Trigonal Mn4HgSTe4 from first principles

This crystal was modelled from Cd4HgSTe4 (R3m; itself made from CdTe by substitution) by replacing Cd by Mg, then replacing Mg by Mn.

Method
Structure relaxed by HSE06 in our DFT code. Relaxed separately: r2SCAN (our DFT code) and the machine-learned potential MACE-MPA-0.

Computing times, on virtual CPUs of a shared AMD EPYC server
Method | k-points | One run
HSE06 (our DFT code) | 5×5×5 | 69 s on 16 CPUs
r2SCAN (our DFT code) | 8×8×8 | 3.3 min on 4 CPUs
HSE12 (our DFT code) | 4×4×4 | 1.7 min on 8 CPUs
MACE-MPA-0 | n/a | under 1 s on 1 CPU
PBEsol+DMFT (w2dynamics) | 8×8×8 | not given
One run is the wall time to compute the 10-atom cell from scratch, at fixed geometry with those k-points, plus any analysis of its bands, orbitals and charges, which differs between methods. Semilocal runs correct the energies, forces and stresses of HSE06 (our DFT code) and HSE12 (our DFT code) for a coarse k-mesh, and a single run's time leaves them out. DMFT's k-points and times are for primitive cells, which can have fewer atoms, and one run covers its bands and all the iterations of its loop.

Spin-orbit coupling is left out of the properties listed below, though the crystal holds Hg and Te. The formation energy's elemental references include antiferromagnetic fcc Mn and the S8 molecule. Bulk Mn4HgSTe4 was computed with parallel spins. At its relaxed geometry under PBEsol, the lower of two antiparallel starts ends about 210 meV per magnetic atom lower, so the moment, gap and stability given are not the ground state's.

Structure
data_Mn4HgSTe4
_symmetry_space_group_name_H-M 'R3m'
_symmetry_Int_Tables_number 160
_cell_length_a 4.457
_cell_length_b 4.457
_cell_length_c 54.491
_cell_angle_alpha 90
_cell_angle_beta 90
_cell_angle_gamma 120
loop_
_atom_site_label
_atom_site_fract_x
_atom_site_fract_y
_atom_site_fract_z
S1 0 0 0.851
Mn1 0 0 0.9993
Mn2 0 0 0.8063
Mn3 0 0 0.1944
Mn4 0 0 0.597
Te1 0 0 0.05
Te2 0 0 0.4551
Te3 0 0 0.2455
Te4 0 0 0.648
Hg1 0 0 0.4034

Properties
Property | HSE06 | r2SCAN | MACE-MPA-0
Band gap (eV) | 0.93 | 0.40 | n/a
Formation energy (eV/atom) | −0.672 | −0.542 | −0.193
Spin moment per atom (μB) | 2.00 | 2.00 | n/a
Volume per atom (Å³) | 31.25 | 30.76 | 31.68

BLYP in the program VASP disagrees on the band gap, giving 0.00 eV. PBEsol in our DFT code disagrees on the band gap, giving 0.00 eV. Dynamical mean-field theory (PBEsol+DMFT in w2dynamics; U = 6 eV and J = 0.76 eV on Mn d; a static U of 3 eV on S p and 2 eV on Te p) describes the paramagnet at 600 K. Such results depend on U and J, and a gap is typically 0.6 eV off. The paramagnet is an insulator, whose gap is set by a wide band with few states. It has a gap of about 1.0 eV and unscreened d moments of up to 4.9 μB.

Stability
At 0 K, MACE-MPA-0 finds no imaginary vibration in a supercell of 40 atoms.